Computed properties of MgLa6Sn (P4/mmm)

The starting structure is a calculated one from the Alexandria database (agm005762167).

Method
The geometry is from PBEsol (VASP, 500 eV cutoff) under symmetry constraints. Single-point runs followed with the hybrid HSE06 (VASP). Values from the machine-learned potential PET-OMat-S follow a separate relaxation.

Computing times, on virtual CPUs of a shared Intel Xeon server
Method | k-points | One run
PBEsol (VASP) | 8×8×4 | 2 min on 12 CPUs
r2SCAN (VASP) | 8×8×4 | 98 s on 16 CPUs
OFR2 (VASP) | 8×8×4 | 1.8 min on 16 CPUs
MS0 (VASP) | 8×8×4 | 93 s on 16 CPUs
HSE06 (VASP) | 6×6×4 | 29 min on 16 CPUs
PET-OMat-S | n/a | under 1 s on 1 CPU
One run is the wall time to compute the 8-atom cell from scratch, at fixed geometry with those k-points, plus any analysis of its bands, orbitals and charges, which differs between methods. HSE06 (VASP) takes its exact exchange from every second k-point along each axis.

HSE06 tends to make a metal's bands too wide and its moments too large, so a GGA is often nearer to measurement. The density of states is a broadened average over interpolated bands, and can be 20% or more from the value at the Fermi level itself.

Structure
data_MgLa6Sn
_symmetry_space_group_name_H-M 'P4/mmm'
_symmetry_Int_Tables_number 123
_cell_length_a 5.003
_cell_length_b 5.003
_cell_length_c 9.881
_cell_angle_alpha 90
_cell_angle_beta 90
_cell_angle_gamma 90
loop_
_atom_site_label
_atom_site_fract_x
_atom_site_fract_y
_atom_site_fract_z
Mg1 0.5 0.5 0
Sn1 0.5 0.5 0.5
La1 0 0 0
La2 0 0 0.5
La3 0 0.5 0.2558

Stability
At 0 K, PET-OMat-S finds it unstable, with imaginary vibration in a supercell of 32 atoms (down to 26i cm⁻¹).

Properties
Property | Method and value
Formation energy (eV/atom) | PBEsol gives −0.268, PET-OMat-S gives −0.242
Volume per atom (Å³) | PBEsol gives 30.91, PET-OMat-S gives 32.95
Bulk modulus (GPa) | PET-OMat-S gives 32
Density of states within 0.4 eV of E_F (states/eV per atom) | PBEsol gives 1.27, HSE06 gives 0.92

It has no band gap in PBEsol, and the states at the Fermi level are mainly La d. It has none in HSE06 either. PBEsol in the program GPAW has no result, as it didn't converge within the allowed steps. LDA in the program GPAW has no result, as it didn't converge within the allowed steps.